Relaxed structures from a DFT study of Ge on Zn's site in ZnInGaO4 (R3m); ordered model

They can include metastable forms, forms that only their symmetry keeps from distorting, and reference structures, such as a clean host or a free molecule. Many lattices were held, and may come from another functional.

A supercell with the defect (9 Ga, 1 Ge, 9 In, 36 O and 8 Zn atoms, charge +2), relaxed in r2SCAN:
63
Lattice="-4.9757 -8.6182 0 -9.9514 0 0 3.3171 -3.8303 -8.603" pbc="T T T"
Zn -3.362 -9.559 -8.595
Zn -4.985 -6.748 -8.596
O -1.658 -10.705 -8.151
O -5.125 -4.7 -8.15
O -8.285 -10.526 -8.052
O 1.802 -4.704 -8.14
O -4.99 -10.532 -8.043
O -6.643 -7.671 -8.042
O -3.311 -7.655 -8.048
O 0.004 -7.648 -8.049
O -1.647 -4.788 -8.049
O -9.998 -9.592 -6.182
O -3.282 -9.595 -6.162
O -4.975 -6.663 -6.162
O -3.355 -3.862 -6.182
O -6.637 -3.832 -6.165
Ga -8.308 -10.542 -6.093
Ga -4.974 -10.535 -6.075
O -6.64 -9.579 -6.06
Ga -9.958 -7.658 -6.077
Ga -6.635 -7.659 -6.075
Ga -3.317 -7.661 -6.07
O -8.292 -6.664 -6.14
O -1.669 -6.709 -6.066
Ga -1.66 -4.794 -6.077
O 0.035 -3.849 -6.14
Ga -11.609 -10.543 -5.992
Ga -8.287 -4.785 -5.978
Ga -4.983 -4.783 -5.993
O -3.357 -1.937 -4.155
O -9.931 -7.68 -4.135
O -6.602 -7.653 -4.11
O -3.373 -7.692 -4.108
O -8.27 -4.774 -4.074
O -4.997 -4.77 -4.091
O -1.666 -4.76 -4.136
O -6.63 -1.942 -4.091
O 0.022 -1.89 -4.11
In -6.666 -9.593 -3.118
In -11.609 -6.702 -3.084
In -13.247 -9.589 -3.031
In -9.947 -9.577 -3.026
In -8.292 -6.708 -3.025
In -4.977 -6.676 -3.031
In -9.956 -3.826 -3.025
In -6.633 -3.829 -2.954
In -3.317 -3.825 -3.026
O -11.616 -8.609 -1.987
O -8.266 -8.631 -1.99
O -6.625 -5.765 -1.952
O -3.313 -5.754 -1.987
O -9.961 -5.75 -1.998
O -8.306 -2.854 -1.952
O -4.962 -2.864 -1.967
O -1.657 -2.842 -1.99
O -4.983 -8.622 -1.827
Zn -11.563 -8.585 -0.022
Zn -8.323 -8.589 -0.027
Ge -4.981 -8.62 -0.009
Zn -13.219 -5.718 -0.022
Zn -9.954 -5.744 -0.03
Zn -11.603 -2.91 -0.027
Zn -4.97 -2.867 -0.007

A supercell with the defect (25 Ga, 1 Ge, 25 In, 100 O and 24 Zn atoms, charge +2), relaxed in r2SCAN:
175
Lattice="-8.2929 -4.7879 8.603 0 9.5758 8.603 -8.2929 4.7879 -8.603" pbc="T T T"
O -8.292 4.788 -6.155
Ga -9.942 3.836 -5.966
Ga -6.642 3.835 -5.966
Ga -8.292 6.694 -5.966
O -9.925 3.845 -4.068
O -6.659 3.845 -4.067
O -8.292 6.674 -4.067
In -13.262 1.919 -3.064
In -3.322 1.919 -3.065
In -8.292 10.527 -3.065
In -9.947 1.91 -3.003
In -6.637 1.91 -3.003
In -11.612 4.794 -3.003
In -4.972 4.794 -3.003
In -9.957 7.661 -3.003
In -6.627 7.661 -3.003
In -8.292 4.788 -2.921
O -11.619 2.868 -1.975
O -4.965 2.868 -1.975
O -8.292 8.63 -1.975
O -8.292 2.855 -1.942
O -9.966 5.755 -1.942
O -6.618 5.755 -1.943
Zn -13.221 0.024 -0.03
Zn -3.365 0.025 -0.031
Zn -14.882 2.902 -0.03
Zn -11.602 2.878 0
Zn -8.292 2.861 0.036
Zn -4.983 2.878 0
Zn -1.703 2.903 -0.031
Zn -9.961 5.752 0.036
Zn -6.623 5.752 0.036
Zn -8.292 8.609 0
Zn -9.954 11.438 -0.031
Zn -6.63 11.437 -0.031
O -13.276 1.911 0.551
O -9.963 1.9 0.556
O -6.621 1.9 0.556
O -3.308 1.911 0.551
O -11.629 4.786 0.556
O -8.292 4.788 0.553
O -4.955 4.786 0.556
O -9.958 7.679 0.556
O -6.626 7.679 0.556
O -8.292 10.543 0.551
O -13.313 -0.03 2.439
O -3.271 -0.03 2.439
O -14.976 2.849 2.439
O -1.609 2.849 2.439
O -9.954 11.546 2.439
O -6.63 11.546 2.439
Ga -11.613 -0.969 2.527
Ga -8.292 -0.956 2.519
Ga -4.971 -0.969 2.527
O -9.961 -0.01 2.504
O -6.623 -0.01 2.504
Ga -13.284 1.907 2.525
Ga -9.958 1.91 2.524
Ga -6.626 1.91 2.524
Ga -3.301 1.907 2.525
O -11.629 2.862 2.505
O -8.292 2.866 2.493
O -4.956 2.862 2.505
Ga -14.938 4.791 2.527
Ga -11.618 4.785 2.524
Ga -8.292 4.788 2.524
Ga -4.966 4.785 2.524
Ga -1.645 4.791 2.527
O -13.282 5.742 2.504
O -9.957 5.75 2.493
O -6.627 5.75 2.493
O -3.302 5.742 2.504
Ga -13.267 7.661 2.519
Ga -9.952 7.67 2.524
Ga -6.632 7.67 2.524
Ga -3.317 7.661 2.519
O -11.613 8.633 2.504
O -8.292 8.641 2.505
O -4.971 8.633 2.504
Ga -11.617 10.543 2.527
Ga -4.966 10.543 2.527
Ga -8.292 10.552 2.525
O -11.634 -0.943 4.477
O -8.292 -0.933 4.473
O -4.951 -0.943 4.477
O -13.297 1.899 4.467
O -9.955 1.919 4.471
O -6.629 1.919 4.471
O -3.287 1.899 4.467
O -14.926 4.76 4.477
O -11.609 4.783 4.471
O -8.292 4.788 4.468
O -4.975 4.783 4.471
O -1.658 4.76 4.477
O -13.247 7.649 4.473
O -3.337 7.649 4.473
O -9.945 7.663 4.471
O -6.639 7.663 4.471
O -11.585 10.548 4.477
O -4.999 10.548 4.477
O -8.292 10.567 4.467
In -8.292 -2.831 5.527
In -9.955 0.015 5.544
In -6.63 0.015 5.544
In -11.609 2.873 5.541
In -8.292 2.878 5.544
In -4.975 2.873 5.541
In -13.257 5.735 5.544
In -9.947 5.744 5.544
In -6.637 5.744 5.544
In -3.326 5.735 5.544
In -14.89 8.598 5.527
In -11.595 8.615 5.544
In -8.292 8.619 5.541
In -4.989 8.615 5.544
In -1.694 8.598 5.527
O -9.946 -1.914 6.61
O -6.638 -1.915 6.611
O -11.603 0.967 6.621
O -8.292 0.962 6.607
O -4.982 0.967 6.621
O -13.257 3.832 6.621
O -9.951 3.831 6.607
O -6.633 3.831 6.607
O -3.327 3.832 6.621
O -14.924 6.707 6.61
O -11.605 6.701 6.607
O -8.292 6.703 6.607
O -4.978 6.701 6.607
O -1.66 6.707 6.61
O -13.27 9.572 6.611
O -9.947 9.566 6.621
O -6.637 9.566 6.621
O -3.314 9.572 6.61
Zn -11.598 0.968 8.597
Zn -8.292 0.983 8.571
Zn -4.986 0.968 8.597
Zn -13.254 3.836 8.597
Zn -9.944 3.835 8.574
Zn -6.64 3.835 8.574
Zn -3.33 3.836 8.598
Zn -11.588 6.691 8.571
Zn -8.292 6.695 8.574
Zn -4.996 6.691 8.571
Zn -9.948 9.562 8.597
Zn -6.636 9.562 8.597
O -8.293 -3.047 9.049
O -15.078 8.705 9.049
O -1.507 8.706 9.049
O -9.928 -0.005 9.157
O -6.656 -0.005 9.157
O -11.597 2.88 9.159
O -8.292 2.881 9.167
O -4.987 2.88 9.159
O -9.944 5.742 9.167
O -6.64 5.742 9.167
O -13.261 5.769 9.157
O -3.323 5.769 9.157
O -11.626 8.602 9.157
O -8.292 8.604 9.159
O -4.958 8.601 9.157
O -8.292 0.977 11.148
Ga -8.292 2.886 11.135
O -9.949 3.832 11.149
O -6.634 3.832 11.149
Ga -9.939 5.74 11.135
Ga -6.644 5.74 11.135
O -11.593 6.694 11.148
O -8.292 6.702 11.149
O -4.991 6.694 11.148
O -8.292 2.907 13.122
O -9.922 5.729 13.122
O -6.662 5.729 13.122
O -8.292 4.788 15.371
Ge -8.292 4.788 17.183

A supercell with the defect (9 Ga, 1 Ge, 9 In, 36 O and 8 Zn atoms, charge +2), relaxed in HSE06:
63
Lattice="-4.9688 -8.6062 0 -9.9376 0 0 3.3125 -3.825 -8.6122" pbc="T T T"
O -1.652 -10.699 -8.166
O -5.124 -4.687 -8.166
O 1.811 -4.691 -8.159
O -8.271 -10.511 -8.052
O -3.306 -7.645 -8.05
O 0.01 -7.639 -8.051
O -1.643 -4.776 -8.051
O -4.979 -10.517 -8.044
O -6.63 -7.658 -8.044
O -9.986 -9.582 -6.178
O -3.27 -9.584 -6.16
O -4.965 -6.648 -6.16
O -3.353 -3.858 -6.179
O -6.626 -3.827 -6.158
Ga -8.295 -10.527 -6.098
Ga -4.963 -10.52 -6.08
O -6.627 -9.565 -6.063
Ga -9.942 -7.647 -6.083
Ga -6.623 -7.646 -6.08
Ga -3.309 -7.649 -6.076
O -1.664 -6.699 -6.073
O -8.277 -6.649 -6.138
Ga -1.656 -4.787 -6.083
O 0.043 -3.845 -6.138
Ga -11.59 -10.53 -5.983
Ga -8.271 -4.776 -5.967
Ga -4.976 -4.774 -5.983
O -3.349 -1.934 -4.159
O -9.916 -7.667 -4.142
O -3.364 -7.68 -4.112
O -6.589 -7.643 -4.113
O -8.255 -4.767 -4.071
O -4.988 -4.762 -4.088
O -1.66 -4.754 -4.142
O -6.618 -1.94 -4.088
O 0.025 -1.885 -4.113
In -6.656 -9.58 -3.13
In -11.589 -6.691 -3.093
In -13.225 -9.575 -3.041
In -9.93 -9.562 -3.036
In -8.278 -6.699 -3.034
In -4.966 -6.666 -3.041
In -9.94 -3.82 -3.034
In -6.62 -3.823 -2.957
In -3.308 -3.819 -3.036
O -11.595 -8.595 -2.004
O -8.253 -8.618 -2.008
O -6.613 -5.757 -1.967
O -9.943 -5.741 -2.012
O -3.304 -5.744 -2.004
O -4.95 -2.858 -1.98
O -8.292 -2.849 -1.967
O -1.652 -2.839 -2.008
O -4.97 -8.607 -1.838
Zn -11.549 -8.572 -0.031
Zn -8.305 -8.576 -0.036
Ge -4.971 -8.607 -0.026
Zn -13.199 -5.714 -0.031
Zn -9.936 -5.736 -0.034
Zn -6.664 -5.724 0
Zn -11.581 -2.903 -0.036
Zn -8.29 -2.908 0
Zn -4.96 -2.862 -0.011

A supercell with the defect (9 Ga, 1 Ge, 9 In, 36 O and 8 Zn atoms, charge +2), relaxed in PBEsol:
63
Lattice="-4.9748 -8.6167 0 -9.9497 0 0 3.3166 -3.8296 -8.5971" pbc="T T T"
Zn -3.361 -9.554 -8.592
Zn -4.981 -6.748 -8.592
Ge -6.635 -3.83 -8.578
O -1.655 -10.675 -8.144
O -5.098 -4.711 -8.144
O 1.781 -4.715 -8.134
O -8.278 -10.522 -8.049
O -4.987 -10.528 -8.039
O -6.638 -7.67 -8.04
O -3.306 -7.652 -8.046
O 0.006 -7.646 -8.047
O -1.644 -4.786 -8.047
O -9.991 -9.59 -6.179
O -3.28 -9.591 -6.16
O -4.97 -6.664 -6.16
O -3.35 -3.86 -6.18
O -6.633 -3.831 -6.206
Ga -8.302 -10.538 -6.088
Ga -4.971 -10.531 -6.069
O -6.635 -9.577 -6.056
Ga -9.954 -7.657 -6.074
Ga -6.63 -7.658 -6.069
Ga -3.313 -7.658 -6.065
O -8.287 -6.665 -6.136
O -1.666 -6.707 -6.063
Ga -1.657 -4.793 -6.075
O 0.036 -3.846 -6.136
Ga -11.604 -10.534 -5.989
Ga -8.288 -4.786 -5.978
Ga -4.974 -4.785 -5.989
O -9.928 -7.677 -4.133
O -6.597 -7.652 -4.104
O -3.368 -7.69 -4.102
O -8.26 -4.769 -4.076
O -4.999 -4.767 -4.09
O -1.662 -4.759 -4.133
O -6.628 -1.947 -4.09
O -3.351 -1.935 -4.15
O 0.025 -1.888 -4.104
In -6.66 -9.59 -3.108
In -11.604 -6.7 -3.083
In -13.243 -9.586 -3.024
In -9.943 -9.575 -3.028
In -8.287 -6.706 -3.027
In -4.973 -6.676 -3.024
In -9.951 -3.824 -3.027
In -3.313 -3.824 -3.028
In -6.629 -3.828 -2.949
O -11.608 -8.607 -1.988
O -8.265 -8.627 -1.991
O -6.624 -5.763 -1.953
O -9.954 -5.747 -2.001
O -3.308 -5.749 -1.988
O -8.302 -2.856 -1.953
O -4.957 -2.862 -1.968
O -1.654 -2.844 -1.991
O -4.978 -8.619 -1.822
Zn -11.557 -8.581 -0.025
Zn -8.322 -8.584 -0.031
Zn -13.212 -5.715 -0.026
Zn -9.948 -5.742 -0.033
Zn -11.597 -2.913 -0.031
Zn -4.966 -2.865 -0.009
